Relaxed structures: Cs2NaInI4

In Cs2NaInI4, every I atom was replaced by Cl or Br. Each began in the structure of Cs2NaInI4, and the atoms and the lattice relaxed within its symmetry.

Cs2NaInI4 (P2/m), relaxed in AM05 (VASP):
{"group": "P2/m", "cell": {"a": 8.892, "b": 5.112, "c": 8.936, "beta": 109.07}, "sites": [["Cs", "1a", 0, 0, 0], ["Cs", "1e", 0.5, 0.5, 0], ["I", "2m", 0.2295, 0, 0.7104], ["I", "2n", 0.2525, 0.5, 0.2868], ["In", "1g", 0.5, 0, 0.5], ["Na", "1f", 0, 0.5, 0.5]]}

Cs2NaInCl4 (P2/m), relaxed in PBEsol (our DFT code):
{"group": "P2/m", "cell": {"a": 7.859, "b": 4.534, "c": 7.9, "beta": 109.04}, "sites": [["Cl", "2m", 0.2906, 0, 0.7754], ["Cl", "2n", 0.2874, 0.5, 0.244], ["Cs", "1a", 0, 0, 0], ["Cs", "1f", 0, 0.5, 0.5], ["In", "1g", 0.5, 0, 0.5], ["Na", "1e", 0.5, 0.5, 0]]}

Cs2NaInBr4 (P2/m), relaxed in AM05 (VASP):
{"group": "P2/m", "cell": {"a": 8.368, "b": 4.824, "c": 8.368, "beta": 109.1}, "sites": [["Br", "2m", 0.2281, 0, 0.7112], ["Br", "2n", 0.248, 0.5, 0.286], ["Cs", "1a", 0, 0, 0], ["Cs", "1e", 0.5, 0.5, 0], ["In", "1g", 0.5, 0, 0.5], ["Na", "1f", 0, 0.5, 0.5]]}

Cs2NaInBr4 (P2/m), held on the lattice of Cs2NaInI4, relaxed in r2SCAN (our DFT code):
{"group": "P2/m", "cell": {"a": 8.882, "b": 5.086, "c": 8.966, "beta": 108.85}, "sites": [["Br", "2m", 0.2318, 0, 0.7166], ["Br", "2n", 0.2483, 0.5, 0.2828], ["Cs", "1a", 0, 0, 0], ["Cs", "1e", 0.5, 0.5, 0], ["In", "1g", 0.5, 0, 0.5], ["Na", "1f", 0, 0.5, 0.5]]}

Cs2NaInBr4 (P2/m), held on the lattice of Cs2NaInI4, relaxed in PBEsol (our DFT code):
{"group": "P2/m", "cell": {"a": 8.729, "b": 4.999, "c": 8.781, "beta": 108.94}, "sites": [["Br", "2m", 0.2335, 0, 0.7164], ["Br", "2n", 0.2519, 0.5, 0.282], ["Cs", "1a", 0, 0, 0], ["Cs", "1e", 0.5, 0.5, 0], ["In", "1g", 0.5, 0, 0.5], ["Na", "1f", 0, 0.5, 0.5]]}
